Relaxed structures: AuCu3Zn4

Shear strain was applied to AuCu3Zn4 between [100] and [001]. The strain is the decrease of the right angle between them, in hundredths of a radian. Indices refer to the conventional cell of the ordered crystal (P4/mmm). On the tetragonal axes of the simpler crystal in which Cu and Au aren't told apart, [001] is of the type <001> and [100] is of the type <110>. Only the atoms relaxed in the strained cells.

AuCu3Zn4 (P4/mmm), relaxed in r2SCAN+SOC:
{"group": "P4/mmm", "cell": {"a": 3.87, "c": 7.087}, "sites": [["Au", "1d", 0.5, 0.5, 0.5], ["Cu", "1a", 0, 0, 0], ["Cu", "1b", 0, 0, 0.5], ["Cu", "1c", 0.5, 0.5, 0], ["Zn", "4i", 0, 0.5, 0.2364]]}

AuCu3Zn4 (P4/mmm), +1.5% shear strain between [100] and [001], relaxed in r2SCAN:
{"group": "P2/m", "cell": {"a": 3.873, "b": 3.873, "c": 7.089, "beta": 90.86}, "sites": [["Au", "1h", 0.5, 0.5, 0.5], ["Cu", "1a", 0, 0, 0], ["Cu", "1c", 0, 0, 0.5], ["Cu", "1e", 0.5, 0.5, 0], ["Zn", "2m", 0.498, 0, 0.7642], ["Zn", "2n", 0.0004, 0.5, 0.2358]]}

AuCu3Zn4 (P4/mmm), +1.5% shear strain between [100] and [001], relaxed in PBEsol:
{"group": "P2/m", "cell": {"a": 3.852, "b": 3.852, "c": 7.066, "beta": 90.86}, "sites": [["Au", "1h", 0.5, 0.5, 0.5], ["Cu", "1a", 0, 0, 0], ["Cu", "1c", 0, 0, 0.5], ["Cu", "1e", 0.5, 0.5, 0], ["Zn", "2m", 0.4981, 0, 0.7637], ["Zn", "2n", 0.0002, 0.5, 0.2363]]}

AuCu3Zn4 (P4/mmm), +3% shear strain between [100] and [001], relaxed in r2SCAN:
{"group": "P2/m", "cell": {"a": 3.873, "b": 3.873, "c": 7.09, "beta": 91.73}, "sites": [["Au", "1h", 0.5, 0.5, 0.5], ["Cu", "1a", 0, 0, 0], ["Cu", "1c", 0, 0, 0.5], ["Cu", "1e", 0.5, 0.5, 0], ["Zn", "2m", 0.4958, 0, 0.7642], ["Zn", "2n", 0.0008, 0.5, 0.2357]]}

AuCu3Zn4 (P4/mmm), +3% shear strain between [100] and [001], relaxed in PBEsol:
{"group": "P2/m", "cell": {"a": 3.853, "b": 3.852, "c": 7.066, "beta": 91.73}, "sites": [["Au", "1h", 0.5, 0.5, 0.5], ["Cu", "1a", 0, 0, 0], ["Cu", "1c", 0, 0, 0.5], ["Cu", "1e", 0.5, 0.5, 0], ["Zn", "2m", 0.4961, 0, 0.7637], ["Zn", "2n", 0.0005, 0.5, 0.2362]]}

AuCu3Zn4 (P4/mmm), +4.5% shear strain between [100] and [001], relaxed in r2SCAN:
{"group": "P2/m", "cell": {"a": 3.874, "b": 3.873, "c": 7.091, "beta": 92.59}, "sites": [["Au", "1h", 0.5, 0.5, 0.5], ["Cu", "1a", 0, 0, 0], ["Cu", "1c", 0, 0, 0.5], ["Cu", "1e", 0.5, 0.5, 0], ["Zn", "2m", 0.4937, 0, 0.7643], ["Zn", "2n", 0.0012, 0.5, 0.2355]]}

AuCu3Zn4 (P4/mmm), +4.5% shear strain between [100] and [001], relaxed in PBEsol:
{"group": "P2/m", "cell": {"a": 3.853, "b": 3.852, "c": 7.067, "beta": 92.59}, "sites": [["Au", "1h", 0.5, 0.5, 0.5], ["Cu", "1a", 0, 0, 0], ["Cu", "1c", 0, 0, 0.5], ["Cu", "1e", 0.5, 0.5, 0], ["Zn", "2m", 0.494, 0, 0.7638], ["Zn", "2n", 0.0007, 0.5, 0.236]]}

AuCu3Zn4 (P4/mmm), +4.5% shear strain between [100] and [001], relaxed in r2SCAN+SOC:
{"group": "P2/m", "cell": {"a": 3.871, "b": 3.87, "c": 7.088, "beta": 92.59}, "sites": [["Au", "1h", 0.5, 0.5, 0.5], ["Cu", "1a", 0, 0, 0], ["Cu", "1c", 0, 0, 0.5], ["Cu", "1e", 0.5, 0.5, 0], ["Zn", "2m", 0.494, 0, 0.7637], ["Zn", "2n", 0.001, 0.5, 0.236]]}
